Relaxed structures: SrPd2P2

In SrPd2P2, every Pd atom was replaced by Ni, Ru or Ag. Each began in the structure of SrPd2P2, and the atoms and the lattice relaxed within its symmetry.

SrPd2P2 (I4/mmm), relaxed in SOGGA (VASP):
{"group": "I4/mmm", "cell": {"a": 4.179, "c": 9.686}, "sites": [["P", "4e", 0, 0, 0.3848], ["Pd", "4d", 0, 0.5, 0.25], ["Sr", "2a", 0, 0, 0]]}

SrNi2P2 (I4/mmm), relaxed in LDA (VASP) (doubtful: it relaxed to a cell whose proportions differ from the given one's by over 8%):
{"group": "I4/mmm", "cell": {"a": 3.882, "c": 10.244}, "sites": [["Ni", "4d", 0, 0.5, 0.25], ["P", "4e", 0, 0, 0.3556], ["Sr", "2a", 0, 0, 0]]}

SrRu2P2 (I4/mmm), relaxed in SOGGA (VASP):
{"group": "I4/mmm", "cell": {"a": 4.009, "c": 10.879}, "sites": [["P", "4e", 0, 0, 0.354], ["Ru", "4d", 0, 0.5, 0.25], ["Sr", "2a", 0, 0, 0]]}

SrAg2P2 (I4/mmm), relaxed in PBEsol (our DFT code):
{"group": "I4/mmm", "cell": {"a": 4.254, "c": 10.674}, "sites": [["Ag", "4d", 0, 0.5, 0.25], ["P", "4e", 0, 0, 0.3923], ["Sr", "2a", 0, 0, 0]]}

SrAg2P2 (I4/mmm), relaxed in LDA (VASP):
{"group": "I4/mmm", "cell": {"a": 4.22, "c": 10.559}, "sites": [["Ag", "4d", 0, 0.5, 0.25], ["P", "4e", 0, 0, 0.3916], ["Sr", "2a", 0, 0, 0]]}

SrAg2P2 (I4/mmm), relaxed in SOGGA (VASP):
{"group": "I4/mmm", "cell": {"a": 4.233, "c": 10.614}, "sites": [["Ag", "4d", 0, 0.5, 0.25], ["P", "4e", 0, 0, 0.392], ["Sr", "2a", 0, 0, 0]]}

SrAg2P2 (I4/mmm), held on the lattice of SrPd2P2, relaxed in r2SCAN (our DFT code):
{"group": "I4/mmm", "cell": {"a": 4.248, "c": 9.774}, "sites": [["Ag", "4d", 0, 0.5, 0.25], ["P", "4e", 0, 0, 0.39], ["Sr", "2a", 0, 0, 0]]}

SrAg2P2 (I4/mmm), held on the lattice of SrPd2P2, relaxed in PBEsol (our DFT code):
{"group": "I4/mmm", "cell": {"a": 4.201, "c": 9.701}, "sites": [["Ag", "4d", 0, 0.5, 0.25], ["P", "4e", 0, 0, 0.3892], ["Sr", "2a", 0, 0, 0]]}

SrAg2P2 (I4/mmm), held on the lattice of SrPd2P2, relaxed in LDA (VASP):
{"group": "I4/mmm", "cell": {"a": 4.175, "c": 9.647}, "sites": [["Ag", "4d", 0, 0.5, 0.25], ["P", "4e", 0, 0, 0.389], ["Sr", "2a", 0, 0, 0]]}

SrAg2P2 (I4/mmm), held on the lattice of SrPd2P2, relaxed in SOGGA (VASP):
{"group": "I4/mmm", "cell": {"a": 4.179, "c": 9.686}, "sites": [["Ag", "4d", 0, 0.5, 0.25], ["P", "4e", 0, 0, 0.3893], ["Sr", "2a", 0, 0, 0]]}
